Relaxed structures: LaNi2Sn2

Hydrostatic pressure was applied to LaNi2Sn2. The atoms and the lattice relaxed at each pressure.

LaNi2Sn2 (I4/mmm), unstable to distortion according to a learned potential, relaxed in r2SCAN (VASP):
{"group": "I4/mmm", "cell": {"a": 4.466, "c": 10.443}, "sites": [["La", "2a", 0, 0, 0], ["Ni", "4d", 0, 0.5, 0.25], ["Sn", "4e", 0, 0, 0.3605]]}

LaNi2Sn2 (I4/mmm), unstable to distortion according to a learned potential, relaxed in LDA (VASP):
{"group": "I4/mmm", "cell": {"a": 4.396, "c": 10.214}, "sites": [["La", "2a", 0, 0, 0], ["Ni", "4d", 0, 0.5, 0.25], ["Sn", "4e", 0, 0, 0.3609]]}

LaNi2Sn2 (I4/mmm), at 2 GPa, relaxed in r2SCAN (VASP):
{"group": "I4/mmm", "cell": {"a": 4.439, "c": 10.364}, "sites": [["La", "2a", 0, 0, 0], ["Ni", "4d", 0, 0.5, 0.25], ["Sn", "4e", 0, 0, 0.361]]}

LaNi2Sn2 (I4/mmm), at 2 GPa, relaxed in PBEsol (Quantum ESPRESSO):
{"group": "I4/mmm", "cell": {"a": 4.403, "c": 10.255}, "sites": [["La", "2a", 0, 0, 0], ["Ni", "4d", 0, 0.5, 0.25], ["Sn", "4e", 0, 0, 0.3619]]}

LaNi2Sn2 (I4/mmm), at 2 GPa, relaxed in LDA (VASP):
{"group": "I4/mmm", "cell": {"a": 4.371, "c": 10.148}, "sites": [["La", "2a", 0, 0, 0], ["Ni", "4d", 0, 0.5, 0.25], ["Sn", "4e", 0, 0, 0.3614]]}

LaNi2Sn2 (I4/mmm), at 4 GPa, relaxed in r2SCAN (VASP):
{"group": "I4/mmm", "cell": {"a": 4.413, "c": 10.293}, "sites": [["La", "2a", 0, 0, 0], ["Ni", "4d", 0, 0.5, 0.25], ["Sn", "4e", 0, 0, 0.3615]]}

LaNi2Sn2 (I4/mmm), at 4 GPa, relaxed in PBEsol (Quantum ESPRESSO):
{"group": "I4/mmm", "cell": {"a": 4.377, "c": 10.188}, "sites": [["La", "2a", 0, 0, 0], ["Ni", "4d", 0, 0.5, 0.25], ["Sn", "4e", 0, 0, 0.3623]]}

LaNi2Sn2 (I4/mmm), at 4 GPa, relaxed in LDA (VASP):
{"group": "I4/mmm", "cell": {"a": 4.348, "c": 10.088}, "sites": [["La", "2a", 0, 0, 0], ["Ni", "4d", 0, 0.5, 0.25], ["Sn", "4e", 0, 0, 0.3618]]}

LaNi2Sn2 (I4/mmm), at 8 GPa, relaxed in r2SCAN (VASP):
{"group": "I4/mmm", "cell": {"a": 4.368, "c": 10.171}, "sites": [["La", "2a", 0, 0, 0], ["Ni", "4d", 0, 0.5, 0.25], ["Sn", "4e", 0, 0, 0.3622]]}

LaNi2Sn2 (I4/mmm), at 8 GPa, relaxed in PBEsol (Quantum ESPRESSO):
{"group": "I4/mmm", "cell": {"a": 4.333, "c": 10.083}, "sites": [["La", "2a", 0, 0, 0], ["Ni", "4d", 0, 0.5, 0.25], ["Sn", "4e", 0, 0, 0.3631]]}

LaNi2Sn2 (I4/mmm), at 8 GPa, relaxed in LDA (VASP):
{"group": "I4/mmm", "cell": {"a": 4.308, "c": 9.982}, "sites": [["La", "2a", 0, 0, 0], ["Ni", "4d", 0, 0.5, 0.25], ["Sn", "4e", 0, 0, 0.3625]]}
